Relaxed structures: SnS2

A uniaxial stress strained SnS2 along [1-100]. Positive strain is tensile. The atoms and the rest of the lattice relaxed, so that the only stress is the imposed one.

SnS2 (P-3m1), relaxed in optPBE-vdW (VASP):
{"group": "P-3m1", "cell": {"a": 3.723, "c": 6.055}, "sites": [["S", "2d", "1/3", "2/3", 0.2456], ["Sn", "1a", 0, 0, 0]]}

SnS2 (P-3m1), -1% uniaxial strain along [1-100], relaxed in r2SCAN+D3(BJ) (VASP):
{"group": "C2/m", "cell": {"a": 6.273, "b": 3.667, "c": 5.963, "beta": 90.14}, "sites": [["S", "4i", 0.167, 0.5, 0.246], ["Sn", "2a", 0, 0, 0]]}

SnS2 (P-3m1), -1% uniaxial strain along [1-100], relaxed in rev-vdW-DF2 (Quantum ESPRESSO):
{"group": "C2/m", "cell": {"a": 6.318, "b": 3.694, "c": 5.881, "beta": 90.13}, "sites": [["S", "4i", 0.1669, 0.5, 0.2529], ["Sn", "2a", 0, 0, 0]]}

SnS2 (P-3m1), -1% uniaxial strain along [1-100], relaxed in optPBE-vdW (VASP):
{"group": "C2/m", "cell": {"a": 6.384, "b": 3.732, "c": 6.074, "beta": 90.09}, "sites": [["S", "4i", 0.1669, 0.5, 0.2456], ["Sn", "2a", 0, 0, 0]]}

SnS2 (P-3m1), -1% uniaxial strain along [1-100], relaxed in r2SCAN+rVV10 (VASP):
{"group": "C2/m", "cell": {"a": 6.277, "b": 3.67, "c": 5.971, "beta": 90.09}, "sites": [["S", "4i", 0.1668, 0.5, 0.2462], ["Sn", "2a", 0, 0, 0]]}

SnS2 (P-3m1), -2% uniaxial strain along [1-100], relaxed in r2SCAN+D3(BJ) (VASP):
{"group": "C2/m", "cell": {"a": 6.21, "b": 3.678, "c": 5.978, "beta": 90.26}, "sites": [["S", "4i", 0.1671, 0.5, 0.2462], ["Sn", "2a", 0, 0, 0]]}

SnS2 (P-3m1), -2% uniaxial strain along [1-100], relaxed in rev-vdW-DF2 (Quantum ESPRESSO):
{"group": "C2/m", "cell": {"a": 6.254, "b": 3.703, "c": 5.905, "beta": 90.24}, "sites": [["S", "4i", 0.1669, 0.5, 0.2526], ["Sn", "2a", 0, 0, 0]]}

SnS2 (P-3m1), -2% uniaxial strain along [1-100], relaxed in optPBE-vdW (VASP):
{"group": "C2/m", "cell": {"a": 6.32, "b": 3.743, "c": 6.093, "beta": 90.23}, "sites": [["S", "4i", 0.1671, 0.5, 0.2456], ["Sn", "2a", 0, 0, 0]]}

SnS2 (P-3m1), -3% uniaxial strain along [1-100], relaxed in r2SCAN+D3(BJ) (VASP):
{"group": "C2/m", "cell": {"a": 6.146, "b": 3.689, "c": 5.991, "beta": 90.46}, "sites": [["S", "4i", 0.1674, 0.5, 0.2464], ["Sn", "2a", 0, 0, 0]]}

SnS2 (P-3m1), -3% uniaxial strain along [1-100], relaxed in rev-vdW-DF2 (Quantum ESPRESSO):
{"group": "C2/m", "cell": {"a": 6.19, "b": 3.714, "c": 5.923, "beta": 90.43}, "sites": [["S", "4i", 0.1671, 0.5, 0.2526], ["Sn", "2a", 0, 0, 0]]}

SnS2 (P-3m1), -3% uniaxial strain along [1-100], relaxed in optPBE-vdW (VASP):
{"group": "C2/m", "cell": {"a": 6.256, "b": 3.754, "c": 6.108, "beta": 90.44}, "sites": [["S", "4i", 0.1676, 0.5, 0.2457], ["Sn", "2a", 0, 0, 0]]}

SnS2 (P-3m1), -3% uniaxial strain along [1-100], other dimensions held, relaxed in r2SCAN+D3(BJ) (VASP):
{"group": "C2/m", "cell": {"a": 6.146, "b": 3.658, "c": 5.945, "beta": 90.0}, "sites": [["S", "4i", 0.1659, 0.5, 0.7511], ["Sn", "2a", 0, 0, 0]]}

SnS2 (P-3m1), -3% uniaxial strain along [1-100], other dimensions held, relaxed in rev-vdW-DF2 (Quantum ESPRESSO):
{"group": "C2/m", "cell": {"a": 6.19, "b": 3.685, "c": 5.864, "beta": 90.0}, "sites": [["S", "4i", 0.1657, 0.5, 0.7444], ["Sn", "2a", 0, 0, 0]]}

SnS2 (P-3m1), -3% uniaxial strain along [1-100], other dimensions held, relaxed in optPBE-vdW (VASP):
{"group": "C2/m", "cell": {"a": 6.255, "b": 3.723, "c": 6.056, "beta": 90.0}, "sites": [["S", "4i", 0.166, 0.5, 0.7517], ["Sn", "2a", 0, 0, 0]]}
